Relaxed structures: MgRh4Al3

In MgRh4Al3, every Al atom was replaced by Ga or In. Each began in the structure of MgRh4Al3, and the atoms and the lattice relaxed within its symmetry.

MgRh4Ga3 (Cmmm), relaxed in PBEsol (VASP):
{"group": "Cmmm", "cell": {"a": 6.026, "b": 12.027, "c": 3.004}, "sites": [["Ga", "2b", 0, 0.5, 0], ["Ga", "4i", 0, 0.2431, 0], ["Mg", "2a", 0, 0, 0], ["Rh", "8q", 0.2388, 0.3711, 0.5]]}

MgRh4In3 (Cmmm), relaxed in PBEsol (VASP):
{"group": "Cmmm", "cell": {"a": 6.321, "b": 12.623, "c": 3.176}, "sites": [["In", "2b", 0, 0.5, 0], ["In", "4i", 0, 0.2468, 0], ["Mg", "2a", 0, 0, 0], ["Rh", "8q", 0.2479, 0.3751, 0.5]]}

MgRh4In3 (Cmmm), held on the lattice of MgRh4Al3, relaxed in r2SCAN (VASP):
{"group": "Cmmm", "cell": {"a": 6.006, "b": 12.01, "c": 2.989}, "sites": [["In", "2b", 0, 0.5, 0], ["In", "4i", 0, 0.2505, 0], ["Mg", "2a", 0, 0, 0], ["Rh", "8q", 0.2444, 0.1224, 0.5]]}

MgRh4In3 (Cmmm), held on the lattice of MgRh4Al3, relaxed in PBEsol (VASP):
{"group": "Cmmm", "cell": {"a": 5.998, "b": 11.99, "c": 2.983}, "sites": [["In", "2b", 0, 0.5, 0], ["In", "4i", 0, 0.2501, 0], ["Mg", "2a", 0, 0, 0], ["Rh", "8q", 0.2454, 0.1228, 0.5]]}
